Computed properties of Cd2ZnSeTe2 (P3m1)

The starting structure is that of CdTe (F-43m), with 1/3 of the Cd replaced by Zn and 1/3 of the Te replaced by Se in one ordered arrangement.

VASP relaxed the cell in PBEsol, with PBE PAW potentials (Zn, Se, Cd, Te), a 450 eV cutoff, Gaussian smearing of 0.02 eV. That geometry also served for the hybrid PBE0@PBE (GPAW) and MS2 (GPAW). A copy was also relaxed with the machine-learned potential PET-OMAD-S.

Computing times, on virtual CPUs of a shared server
Method | k-points | One run
PBEsol (VASP) | 7×7×1 | not given
MS2 (GPAW) | 7×7×1 | 4.1 min on 4 CPUs
PBE0@PBE (GPAW) | 4×4×1 | 2.1 min on 4 CPUs
PET-OMAD-S | n/a | under 1 s on 1 CPU
One run is the wall time to compute the 12-atom cell from scratch, at fixed geometry with those k-points, plus any analysis of its bands, orbitals and charges, which differs between methods.

Spin-orbit coupling is left out of the properties listed below, though the crystal holds Te.

The crystal is trigonal (P3m1). Its primitive cell in POSCAR format:
Cd2ZnSeTe2
1.0
2.1944 0 3.8008
-4.3888 0 0
0 -21.6339 0
Zn Se Cd Te
2 2 4 4
Direct
0 0 0.9964
0.3333 0.6667 0.6775
0 0 0.8836
0.3333 0.6667 0.0244
0.6667 0.3333 0.8452
0 0 0.5054
0.6667 0.3333 0.3257
0.3333 0.6667 0.146
0.6667 0.3333 0.7154
0.3333 0.6667 0.5564
0 0 0.3768
0.6667 0.3333 0.1971

Property | Method and value
Band gap (eV) | PBEsol gives 0.11, PBE0@PBE gives 1.54, MS2 gives 0.43
Formation energy (eV/atom) | PBEsol gives −0.416, PET-OMAD-S gives −0.420
Volume per atom (Å³) | PBEsol gives 30.07, PET-OMAD-S gives 30.10
Bulk modulus (GPa) | PBEsol gives 46, PET-OMAD-S gives 45
Harmonic-mean electron mass (m_e) | MS2 gives 0.093
Harmonic-mean hole mass (m_e) | MS2 gives 0.23
Shear modulus (GPa) | PBEsol gives 16, PET-OMAD-S gives 16

The PBEsol gap is so narrow that the bands may be crossed or inverted.

At 0 K, PBEsol finds no imaginary vibration at the zone centre.